Computed properties of NaLi2Ca6N3Te3 (C2/m)

This crystal was derived from LiCa2NTe (P4/mmm) by replacing 33.3% of the Li by Na in an ordered pattern.

How was it computed?
The geometry is from HSE06 (VASP, 520 eV cutoff) under symmetry constraints. Values from r2SCAN (VASP) and the machine-learned potential PET-OMAD-S+D3(BJ) follow a separate relaxation.

Computing times, on virtual CPUs of a shared AMD EPYC server
Method | k-points | One run
HSE06 (VASP) | 3×3×2 | 14 min on 16 CPUs
r2SCAN (VASP) | 4×4×3 | 4.2 min on 6 CPUs
TASK (VASP) | 4×4×3 | 28 min on 2 CPUs
HSE12s (VASP) | 2×2×2 | 2.3 min on 16 CPUs
PET-OMAD-S+D3(BJ) | n/a | under 1 s on 1 CPU
One run is the wall time to compute the 15-atom cell from scratch, at fixed geometry with those k-points, plus any analysis of its bands, orbitals and charges, which differs between methods. Semilocal runs correct the energies, forces and stresses of HSE06 (VASP) for a coarse k-mesh, and a single run's time leaves them out.

Spin-orbit coupling is left out of the properties listed below, though the crystal holds Te. The HSE06 k-mesh is coarse, which can put its gap about 0.05 eV off.

What does the calculation predict?
Method | Band gap (eV) | Formation energy (eV/atom) | Volume per atom (Å³) | Bulk modulus (GPa)
HSE06 | 1.26 | −1.116 | 20.91 | n/a
r2SCAN | 0.66 | −1.247 | 20.95 | n/a
PET-OMAD-S+D3(BJ) | n/a | −1.230 | 19.27 | 61

In HSE06 the gap is direct in this ordered cell; the valence edge is mainly N p; the conduction edge is mainly Ca d. PBEsol in the program Quantum ESPRESSO disagrees on the band gap, giving 0.21 eV. AM05 in the program VASP disagrees on the band gap, giving 0.32 eV.

What is known of its stability?
At 0 K, PET-OMAD-S+D3(BJ) finds no imaginary vibration in a supercell of 60 atoms.

Where are the atoms?
data_NaLi2Ca6N3Te3
_symmetry_space_group_name_H-M 'C2/m'
_symmetry_Int_Tables_number 12
_cell_length_a 11.21
_cell_length_b 6.876
_cell_length_c 8.17
_cell_angle_alpha 90
_cell_angle_beta 95.18
_cell_angle_gamma 90
loop_
_atom_site_label
_atom_site_fract_x
_atom_site_fract_y
_atom_site_fract_z
Na1 0 0 0
Li1 0.3448 0 0.3228
N1 0.1818 0 0.1814
N2 0 0.5 0.5
Ca1 0.25 0.25 0
Ca2 0.0928 0.2501 0.3419
Te1 0.1597 0 0.6745
Te2 0 0.5 0